Ir5Au (P4/mmm)

This crystal was modelled from Pt5Au (P4/mmm) by replacing Pt by Ir.

How was it computed?
Structure relaxed by r2SCAN in our DFT code. Relaxed separately: the hybrid HSE06 (our DFT code), PBEsol (our DFT code) and the machine-learned potential PET-OMat-S.

Computing times, on virtual CPUs of a shared AMD EPYC server
Method | k-points | One run
r2SCAN (our DFT code) | 13×13×3 | 33 s on 1 CPU
r2SCAN (VASP) | 13×13×3 | not given
PBEsol (our DFT code) | 13×13×3 | 26 s on 1 CPU
r2SCAN+rVV10 (our DFT code) | 13×13×3 | 22 s on 1 CPU
HSE06 (our DFT code) | 11×11×3 | 36 s on 4 CPUs
PET-OMat-S | n/a | 1.2 s on 1 CPU
One run is the wall time to compute the 6-atom cell from scratch, at fixed geometry with those k-points, plus any analysis of its bands, orbitals and charges, which differs between methods.

HSE06 tends to make a metal's bands too wide and its moments too large, so a GGA is often nearer to measurement. The density of states is a broadened average over interpolated bands, and can be 20% or more from the value at the Fermi level itself.

Where are the atoms?
The crystal is tetragonal (P4/mmm). Its primitive cell in extended XYZ format, in Å:
6
Lattice="-2.7392 0 0 0 -2.7392 0 0 0 11.7881" pbc="T T T"
Ir 0 0 0
Ir 0 0 3.763
Ir 0 0 8.025
Ir -1.37 -1.37 1.935
Ir -1.37 -1.37 9.853
Au -1.37 -1.37 5.894

What does the calculation predict?
Property | Method and value
Formation energy (eV/atom) | r2SCAN gives 0.146, HSE06 gives 0.164, PBEsol gives 0.137, PET-OMat-S gives 0.128
Volume per atom (Å³) | r2SCAN gives 14.74, HSE06 gives 14.55, PBEsol gives 14.54, PET-OMat-S gives 15.07
Bulk modulus (GPa) | HSE06 gives 323, PBEsol gives 327, PET-OMat-S gives 274
Density of states at E_F (states/eV per atom) | r2SCAN gives 0.88, HSE06 gives 0.67, PBEsol gives 0.92
Shear modulus (GPa) | HSE06 gives 159, PBEsol gives 157, PET-OMat-S gives 128
Debye temperature from elasticity (K) | HSE06 gives 366, PBEsol gives 363, PET-OMat-S gives 330
Highest phonon at Γ (cm⁻¹) | r2SCAN gives 199, HSE06 gives 211, PBEsol gives 202, PET-OMat-S gives 190

It has no band gap in r2SCAN, and the states at the Fermi level are mainly Ir d. It has none in HSE06 either.

What is known of its stability?
At 0 K, r2SCAN finds no imaginary vibration at the zone centre. In r2SCAN it is unstable against its elements.